Relaxed structures: Mg6ZnIn2

In Mg6ZnIn2, one Mg atom in 18 (12-fold site) was replaced by Al, Cu or Cd. All runs used one cell of 27 atoms, in which the atoms and the lattice relaxed.

Mg6ZnIn2 (P-62m), relaxed in r2SCAN:
{"group": "P-62m", "cell": {"a": 8.078, "c": 3.416}, "sites": [["In", "2d", "1/3", "2/3", 0.5], ["Mg", "3f", 0, 0.368, 0], ["Mg", "3g", 0, 0.7333, 0.5], ["Zn", "1a", 0, 0, 0]]}

Al substituting for Mg (12-fold site) in Mg6ZnIn2 (P-62m), 1 in 18, relaxed in r2SCAN:
{"group": "Amm2", "cell": {"a": 10.266, "b": 13.902, "c": 8.034}, "sites": [["Al", "2a", 0, 0, 0.7397], ["In", "4d", 0, 0.1637, 0.507], ["In", "8f", 0.3333, 0.1672, 0.4975], ["Mg", "2b", 0.5, 0, 0.3659], ["Mg", "4c", 0.1671, 0, 0.3711], ["Mg", "4c", 0.3295, 0, 0.7316], ["Mg", "4d", 0, 0.1364, 0.1413], ["Mg", "4e", 0.5, 0.1839, 0.8142], ["Mg", "8f", 0.1659, 0.183, 0.8167], ["Mg", "8f", 0.3311, 0.1317, 0.1298], ["Zn", "2b", 0.5, 0, 0.9957], ["Zn", "4c", 0.1569, 0, 0.9963]]}

Al substituting for Mg (12-fold site) in Mg6ZnIn2 (P-62m), 1 in 18, relaxed in PBEsol:
{"group": "Amm2", "cell": {"a": 10.21, "b": 13.885, "c": 8.021}, "sites": [["Al", "2a", 0, 0, 0.7382], ["In", "4d", 0, 0.1638, 0.5068], ["In", "8f", 0.3333, 0.1673, 0.4975], ["Mg", "2b", 0.5, 0, 0.3662], ["Mg", "4c", 0.1672, 0, 0.3714], ["Mg", "4c", 0.3294, 0, 0.7305], ["Mg", "4d", 0, 0.1366, 0.1412], ["Mg", "4e", 0.5, 0.1839, 0.814], ["Mg", "8f", 0.1659, 0.1829, 0.8168], ["Mg", "8f", 0.3313, 0.1321, 0.1305], ["Zn", "2b", 0.5, 0, 0.9954], ["Zn", "4c", 0.1573, 0, 0.9964]]}

Cu substituting for Mg (12-fold site) in Mg6ZnIn2 (P-62m), 1 in 18, relaxed in r2SCAN:
{"group": "Amm2", "cell": {"a": 10.121, "b": 13.896, "c": 8.054}, "sites": [["Cu", "2a", 0, 0, 0.7187], ["In", "4d", 0, 0.163, 0.5091], ["In", "8f", 0.3341, 0.1687, 0.4971], ["Mg", "2b", 0.5, 0, 0.366], ["Mg", "4c", 0.1637, 0, 0.3801], ["Mg", "4c", 0.3246, 0, 0.7344], ["Mg", "4d", 0, 0.1413, 0.1496], ["Mg", "4e", 0.5, 0.1827, 0.8138], ["Mg", "8f", 0.1599, 0.1788, 0.8169], ["Mg", "8f", 0.3257, 0.1279, 0.1281], ["Zn", "2b", 0.5, 0, 0.994], ["Zn", "4c", 0.1371, 0, 0.9893]]}

Cu substituting for Mg (12-fold site) in Mg6ZnIn2 (P-62m), 1 in 18, relaxed in PBEsol:
{"group": "Amm2", "cell": {"a": 10.03, "b": 13.904, "c": 8.052}, "sites": [["Cu", "2a", 0, 0, 0.7182], ["In", "4d", 0, 0.1627, 0.5098], ["In", "8f", 0.3333, 0.1692, 0.4968], ["Mg", "2b", 0.5, 0, 0.3677], ["Mg", "4c", 0.1637, 0, 0.3799], ["Mg", "4c", 0.3238, 0, 0.732], ["Mg", "4d", 0, 0.1418, 0.1504], ["Mg", "4e", 0.5, 0.1826, 0.813], ["Mg", "8f", 0.1598, 0.1783, 0.8176], ["Mg", "8f", 0.3264, 0.1281, 0.1287], ["Zn", "2b", 0.5, 0, 0.9923], ["Zn", "4c", 0.137, 0, 0.9893]]}

Cd substituting for Mg (12-fold site) in Mg6ZnIn2 (P-62m), 1 in 18, relaxed in r2SCAN:
{"group": "Amm2", "cell": {"a": 10.184, "b": 14.026, "c": 8.096}, "sites": [["Cd", "2a", 0, 0, 0.7311], ["In", "4d", 0, 0.1682, 0.4994], ["In", "8f", 0.3335, 0.1669, 0.4986], ["Mg", "2b", 0.5, 0, 0.3663], ["Mg", "4c", 0.1657, 0, 0.3701], ["Mg", "4c", 0.3334, 0, 0.7319], ["Mg", "4d", 0, 0.1352, 0.1384], ["Mg", "4e", 0.5, 0.1838, 0.8157], ["Mg", "8f", 0.1663, 0.1817, 0.8157], ["Mg", "8f", 0.3325, 0.1336, 0.1326], ["Zn", "2b", 0.5, 0, 0.9992], ["Zn", "4c", 0.1644, 0, 0.0025]]}

Cd substituting for Mg (12-fold site) in Mg6ZnIn2 (P-62m), 1 in 18, relaxed in PBEsol:
{"group": "Amm2", "cell": {"a": 10.127, "b": 14.0, "c": 8.078}, "sites": [["Cd", "2a", 0, 0, 0.7296], ["In", "4d", 0, 0.1682, 0.4998], ["In", "8f", 0.3335, 0.1671, 0.4984], ["Mg", "2b", 0.5, 0, 0.3665], ["Mg", "4c", 0.1656, 0, 0.3713], ["Mg", "4c", 0.3326, 0, 0.7309], ["Mg", "4d", 0, 0.1357, 0.1392], ["Mg", "4e", 0.5, 0.1837, 0.8154], ["Mg", "8f", 0.1659, 0.1815, 0.8157], ["Mg", "8f", 0.3323, 0.1337, 0.1328], ["Zn", "2b", 0.5, 0, 0.9986], ["Zn", "4c", 0.1633, 0, 0.0021]]}
